Relaxed structures: Ba2Al4Si3Ge

In Ba2Al4Si3Ge, every Ge atom was replaced by As or Sn. Each began in the structure of Ba2Al4Si3Ge, and the atoms and the lattice relaxed within its symmetry.

Ba2Al4Si3Ge (P-4m2), relaxed in PBEsol+D3 (GPAW):
{"group": "P-4m2", "cell": {"a": 4.654, "c": 9.857}, "sites": [["Al", "1a", 0, 0, 0], ["Al", "1b", 0.5, 0.5, 0], ["Al", "2g", 0, 0.5, 0.618], ["Ba", "2g", 0, 0.5, 0.2552], ["Ge", "1c", 0.5, 0.5, 0.5], ["Si", "1d", 0, 0, 0.5], ["Si", "2g", 0, 0.5, 0.8789]]}

Ba2Al4Si3Ge (P-4m2), relaxed in SG4 (VASP):
{"group": "P-4m2", "cell": {"a": 4.66, "c": 9.855}, "sites": [["Al", "1a", 0, 0, 0], ["Al", "1b", 0.5, 0.5, 0], ["Al", "2g", 0, 0.5, 0.618], ["Ba", "2g", 0, 0.5, 0.2556], ["Ge", "1c", 0.5, 0.5, 0.5], ["Si", "1d", 0, 0, 0.5], ["Si", "2g", 0, 0.5, 0.8791]]}

Ba2Al4Si3Ge (P-4m2), relaxed in revTPSS (VASP):
{"group": "P-4m2", "cell": {"a": 4.685, "c": 9.881}, "sites": [["Al", "1a", 0, 0, 0], ["Al", "1b", 0.5, 0.5, 0], ["Al", "2g", 0, 0.5, 0.6174], ["Ba", "2g", 0, 0.5, 0.2555], ["Ge", "1c", 0.5, 0.5, 0.5], ["Si", "1d", 0, 0, 0.5], ["Si", "2g", 0, 0.5, 0.879]]}

Ba2Al4Si3Ge (P-4m2), relaxed in HSE06 (our DFT code):
{"group": "P-4m2", "cell": {"a": 4.708, "c": 9.959}, "sites": [["Al", "1a", 0, 0, 0], ["Al", "1b", 0.5, 0.5, 0], ["Al", "2g", 0, 0.5, 0.6175], ["Ba", "2g", 0, 0.5, 0.257], ["Ge", "1c", 0.5, 0.5, 0.5], ["Si", "1d", 0, 0, 0.5], ["Si", "2g", 0, 0.5, 0.879]]}

Ba2Al4Si3Ge (P-4m2), relaxed in HISS+SOC (our DFT code):
{"group": "P-4m2", "cell": {"a": 4.692, "c": 9.941}, "sites": [["Al", "1a", 0, 0, 0], ["Al", "1b", 0.5, 0.5, 0], ["Al", "2g", 0, 0.5, 0.6174], ["Ba", "2g", 0, 0.5, 0.2573], ["Ge", "1c", 0.5, 0.5, 0.5], ["Si", "1d", 0, 0, 0.5], ["Si", "2g", 0, 0.5, 0.8787]]}

Ba2Al4Si3Ge (P-4m2), relaxed in AM05 (SIESTA):
{"group": "P-4m2", "cell": {"a": 4.681, "c": 9.887}, "sites": [["Al", "1a", 0, 0, 0], ["Al", "1b", 0.5, 0.5, 0], ["Al", "2g", 0, 0.5, 0.6181], ["Ba", "2g", 0, 0.5, 0.2552], ["Ge", "1c", 0.5, 0.5, 0.5], ["Si", "1d", 0, 0, 0.5], ["Si", "2g", 0, 0.5, 0.8793]]}

Ba2Al4Si3As (P-4m2), relaxed in PBEsol (our DFT code):
{"group": "P-4m2", "cell": {"a": 4.735, "c": 9.679}, "sites": [["Al", "1a", 0, 0, 0], ["Al", "1b", 0.5, 0.5, 0], ["Al", "2g", 0, 0.5, 0.6114], ["As", "1c", 0.5, 0.5, 0.5], ["Ba", "2g", 0, 0.5, 0.256], ["Si", "1d", 0, 0, 0.5], ["Si", "2g", 0, 0.5, 0.8789]]}

Ba2Al4Si3As (P-4m2), relaxed in PBEsol+D3 (GPAW):
{"group": "P-4m2", "cell": {"a": 4.716, "c": 9.66}, "sites": [["Al", "1a", 0, 0, 0], ["Al", "1b", 0.5, 0.5, 0], ["Al", "2g", 0, 0.5, 0.6114], ["As", "1c", 0.5, 0.5, 0.5], ["Ba", "2g", 0, 0.5, 0.2552], ["Si", "1d", 0, 0, 0.5], ["Si", "2g", 0, 0.5, 0.8785]]}

Ba2Al4Si3As (P-4m2), relaxed in SG4 (VASP):
{"group": "P-4m2", "cell": {"a": 4.72, "c": 9.662}, "sites": [["Al", "1a", 0, 0, 0], ["Al", "1b", 0.5, 0.5, 0], ["Al", "2g", 0, 0.5, 0.6118], ["As", "1c", 0.5, 0.5, 0.5], ["Ba", "2g", 0, 0.5, 0.2559], ["Si", "1d", 0, 0, 0.5], ["Si", "2g", 0, 0.5, 0.8789]]}

Ba2Al4Si3As (P-4m2), relaxed in AM05 (SIESTA):
{"group": "P-4m2", "cell": {"a": 4.743, "c": 9.697}, "sites": [["Al", "1a", 0, 0, 0], ["Al", "1b", 0.5, 0.5, 0], ["Al", "2g", 0, 0.5, 0.6117], ["As", "1c", 0.5, 0.5, 0.5], ["Ba", "2g", 0, 0.5, 0.2553], ["Si", "1d", 0, 0, 0.5], ["Si", "2g", 0, 0.5, 0.8792]]}

Ba2Al4Si3Sn (P-4m2), relaxed in PBEsol (our DFT code):
{"group": "P-4m2", "cell": {"a": 4.769, "c": 9.947}, "sites": [["Al", "1a", 0, 0, 0], ["Al", "1b", 0.5, 0.5, 0], ["Al", "2g", 0, 0.5, 0.6296], ["Ba", "2g", 0, 0.5, 0.2483], ["Si", "1d", 0, 0, 0.5], ["Si", "2g", 0, 0.5, 0.8855], ["Sn", "1c", 0.5, 0.5, 0.5]]}

Ba2Al4Si3Sn (P-4m2), relaxed in PBEsol+D3 (GPAW):
{"group": "P-4m2", "cell": {"a": 4.742, "c": 9.933}, "sites": [["Al", "1a", 0, 0, 0], ["Al", "1b", 0.5, 0.5, 0], ["Al", "2g", 0, 0.5, 0.6297], ["Ba", "2g", 0, 0.5, 0.248], ["Si", "1d", 0, 0, 0.5], ["Si", "2g", 0, 0.5, 0.8853], ["Sn", "1c", 0.5, 0.5, 0.5]]}

Ba2Al4Si3Sn (P-4m2), relaxed in SG4 (VASP):
{"group": "P-4m2", "cell": {"a": 4.75, "c": 9.937}, "sites": [["Al", "1a", 0, 0, 0], ["Al", "1b", 0.5, 0.5, 0], ["Al", "2g", 0, 0.5, 0.6302], ["Ba", "2g", 0, 0.5, 0.2479], ["Si", "1d", 0, 0, 0.5], ["Si", "2g", 0, 0.5, 0.8857], ["Sn", "1c", 0.5, 0.5, 0.5]]}

Ba2Al4Si3Sn (P-4m2), relaxed in revTPSS (VASP):
{"group": "P-4m2", "cell": {"a": 4.777, "c": 9.962}, "sites": [["Al", "1a", 0, 0, 0], ["Al", "1b", 0.5, 0.5, 0], ["Al", "2g", 0, 0.5, 0.6299], ["Ba", "2g", 0, 0.5, 0.248], ["Si", "1d", 0, 0, 0.5], ["Si", "2g", 0, 0.5, 0.8855], ["Sn", "1c", 0.5, 0.5, 0.5]]}

Ba2Al4Si3Sn (P-4m2), relaxed in HSE06 (our DFT code):
{"group": "P-4m2", "cell": {"a": 4.806, "c": 10.025}, "sites": [["Al", "1a", 0, 0, 0], ["Al", "1b", 0.5, 0.5, 0], ["Al", "2g", 0, 0.5, 0.6288], ["Ba", "2g", 0, 0.5, 0.2493], ["Si", "1d", 0, 0, 0.5], ["Si", "2g", 0, 0.5, 0.8847], ["Sn", "1c", 0.5, 0.5, 0.5]]}

Ba2Al4Si3Sn (P-4m2), relaxed in HISS+SOC (our DFT code):
{"group": "P-4m2", "cell": {"a": 4.791, "c": 10.004}, "sites": [["Al", "1a", 0, 0, 0], ["Al", "1b", 0.5, 0.5, 0], ["Al", "2g", 0, 0.5, 0.6284], ["Ba", "2g", 0, 0.5, 0.2497], ["Si", "1d", 0, 0, 0.5], ["Si", "2g", 0, 0.5, 0.8841], ["Sn", "1c", 0.5, 0.5, 0.5]]}

Ba2Al4Si3Sn (P-4m2), relaxed in AM05 (SIESTA):
{"group": "P-4m2", "cell": {"a": 4.771, "c": 9.974}, "sites": [["Al", "1a", 0, 0, 0], ["Al", "1b", 0.5, 0.5, 0], ["Al", "2g", 0, 0.5, 0.6299], ["Ba", "2g", 0, 0.5, 0.2473], ["Si", "1d", 0, 0, 0.5], ["Si", "2g", 0, 0.5, 0.8857], ["Sn", "1c", 0.5, 0.5, 0.5]]}
